Relaxed structures: ScHfZr2N4

In ScHfZr2N4, every Sc atom was replaced by Ga, In, Lu or Bi. Each began in the structure of ScHfZr2N4, and the atoms and the lattice relaxed within its symmetry.

ScHfZr2N4 (P2/m), relaxed in PBEsol (our DFT code):
{"group": "P2/m", "cell": {"a": 5.523, "b": 3.193, "c": 5.538, "beta": 109.38}, "sites": [["Hf", "1e", 0.5, 0.5, 0], ["N", "2m", 0.253, 0, 0.7569], ["N", "2n", 0.2499, 0.5, 0.2452], ["Sc", "1a", 0, 0, 0], ["Zr", "1f", 0, 0.5, 0.5], ["Zr", "1g", 0.5, 0, 0.5]]}

ScHfZr2N4 (P2/m), relaxed in vdW-DF3-opt1 (Quantum ESPRESSO):
{"group": "P2/m", "cell": {"a": 5.534, "b": 3.199, "c": 5.553, "beta": 109.37}, "sites": [["Hf", "1e", 0.5, 0.5, 0], ["N", "2m", 0.2537, 0, 0.7579], ["N", "2n", 0.25, 0.5, 0.2445], ["Sc", "1a", 0, 0, 0], ["Zr", "1f", 0, 0.5, 0.5], ["Zr", "1g", 0.5, 0, 0.5]]}

ScHfZr2N4 (P2/m), relaxed in HSE06 (our DFT code):
{"group": "P2/m", "cell": {"a": 5.542, "b": 3.198, "c": 5.564, "beta": 109.35}, "sites": [["Hf", "1e", 0.5, 0.5, 0], ["N", "2m", 0.2529, 0, 0.7576], ["N", "2n", 0.2495, 0.5, 0.2449], ["Sc", "1a", 0, 0, 0], ["Zr", "1f", 0, 0.5, 0.5], ["Zr", "1g", 0.5, 0, 0.5]]}

GaHfZr2N4 (P2/m), relaxed in r2SCAN (our DFT code):
{"group": "P2/m", "cell": {"a": 5.488, "b": 3.134, "c": 5.633, "beta": 109.49}, "sites": [["Ga", "1a", 0, 0, 0], ["Hf", "1e", 0.5, 0.5, 0], ["N", "2m", 0.2493, 0, 0.7639], ["N", "2n", 0.2306, 0.5, 0.2245], ["Zr", "1f", 0, 0.5, 0.5], ["Zr", "1g", 0.5, 0, 0.5]]}

GaHfZr2N4 (P2/m), relaxed in HSE06 (our DFT code):
{"group": "P2/m", "cell": {"a": 5.481, "b": 3.131, "c": 5.581, "beta": 109.47}, "sites": [["Ga", "1a", 0, 0, 0], ["Hf", "1e", 0.5, 0.5, 0], ["N", "2m", 0.2475, 0, 0.7627], ["N", "2n", 0.2312, 0.5, 0.2266], ["Zr", "1f", 0, 0.5, 0.5], ["Zr", "1g", 0.5, 0, 0.5]]}

InHfZr2N4 (P2/m), relaxed in r2SCAN (our DFT code):
{"group": "P2/m", "cell": {"a": 5.622, "b": 3.227, "c": 5.681, "beta": 109.6}, "sites": [["Hf", "1e", 0.5, 0.5, 0], ["In", "1a", 0, 0, 0], ["N", "2m", 0.2572, 0, 0.7591], ["N", "2n", 0.2519, 0.5, 0.244], ["Zr", "1f", 0, 0.5, 0.5], ["Zr", "1g", 0.5, 0, 0.5]]}

InHfZr2N4 (P2/m), relaxed in HSE06 (our DFT code):
{"group": "P2/m", "cell": {"a": 5.599, "b": 3.219, "c": 5.652, "beta": 109.62}, "sites": [["Hf", "1e", 0.5, 0.5, 0], ["In", "1a", 0, 0, 0], ["N", "2m", 0.2553, 0, 0.7584], ["N", "2n", 0.2521, 0.5, 0.2456], ["Zr", "1f", 0, 0.5, 0.5], ["Zr", "1g", 0.5, 0, 0.5]]}

LuHfZr2N4 (P2/m), relaxed in r2SCAN (our DFT code):
{"group": "P2/m", "cell": {"a": 5.632, "b": 3.248, "c": 5.638, "beta": 109.4}, "sites": [["Hf", "1e", 0.5, 0.5, 0], ["Lu", "1a", 0, 0, 0], ["N", "2m", 0.2589, 0, 0.7556], ["N", "2n", 0.258, 0.5, 0.251], ["Zr", "1f", 0, 0.5, 0.5], ["Zr", "1g", 0.5, 0, 0.5]]}

LuHfZr2N4 (P2/m), relaxed in HSE06 (our DFT code):
{"group": "P2/m", "cell": {"a": 5.623, "b": 3.237, "c": 5.63, "beta": 109.34}, "sites": [["Hf", "1e", 0.5, 0.5, 0], ["Lu", "1a", 0, 0, 0], ["N", "2m", 0.2588, 0, 0.7542], ["N", "2n", 0.2589, 0.5, 0.2529], ["Zr", "1f", 0, 0.5, 0.5], ["Zr", "1g", 0.5, 0, 0.5]]}

BiHfZr2N4 (P2/m), relaxed in vdW-DF3-opt1 (Quantum ESPRESSO):
{"group": "P2/m", "cell": {"a": 5.682, "b": 3.262, "c": 5.951, "beta": 109.09}, "sites": [["Bi", "1a", 0, 0, 0], ["Hf", "1f", 0, 0.5, 0.5], ["N", "2m", 0.2463, 0, 0.7222], ["N", "2n", 0.2656, 0.5, 0.2938], ["Zr", "1e", 0.5, 0.5, 0], ["Zr", "1g", 0.5, 0, 0.5]]}

BiHfZr2N4 (P2/m), relaxed in HSE06 (our DFT code):
{"group": "P2/m", "cell": {"a": 5.657, "b": 3.246, "c": 6.062, "beta": 108.9}, "sites": [["Bi", "1a", 0, 0, 0], ["Hf", "1f", 0, 0.5, 0.5], ["N", "2m", 0.2459, 0, 0.7174], ["N", "2n", 0.2675, 0.5, 0.3032], ["Zr", "1e", 0.5, 0.5, 0], ["Zr", "1g", 0.5, 0, 0.5]]}

GaHfZr2N4 (P2/m), held on the lattice of ScHfZr2N4, relaxed in PBEsol (our DFT code):
{"group": "P2/m", "cell": {"a": 5.523, "b": 3.193, "c": 5.538, "beta": 109.38}, "sites": [["Ga", "1a", 0, 0, 0], ["Hf", "1e", 0.5, 0.5, 0], ["N", "2m", 0.2474, 0, 0.7625], ["N", "2n", 0.2347, 0.5, 0.2304], ["Zr", "1f", 0, 0.5, 0.5], ["Zr", "1g", 0.5, 0, 0.5]]}

GaHfZr2N4 (P2/m), held on the lattice of ScHfZr2N4, relaxed in r2SCAN (our DFT code):
{"group": "P2/m", "cell": {"a": 5.559, "b": 3.213, "c": 5.579, "beta": 109.38}, "sites": [["Ga", "1a", 0, 0, 0], ["Hf", "1e", 0.5, 0.5, 0], ["N", "2m", 0.2472, 0, 0.7649], ["N", "2n", 0.2332, 0.5, 0.2281], ["Zr", "1f", 0, 0.5, 0.5], ["Zr", "1g", 0.5, 0, 0.5]]}

GaHfZr2N4 (P2/m), held on the lattice of ScHfZr2N4, relaxed in HSE06 (our DFT code):
{"group": "P2/m", "cell": {"a": 5.542, "b": 3.198, "c": 5.564, "beta": 109.36}, "sites": [["Ga", "1a", 0, 0, 0], ["Hf", "1e", 0.5, 0.5, 0], ["N", "2m", 0.2459, 0, 0.7639], ["N", "2n", 0.2335, 0.5, 0.2295], ["Zr", "1f", 0, 0.5, 0.5], ["Zr", "1g", 0.5, 0, 0.5]]}
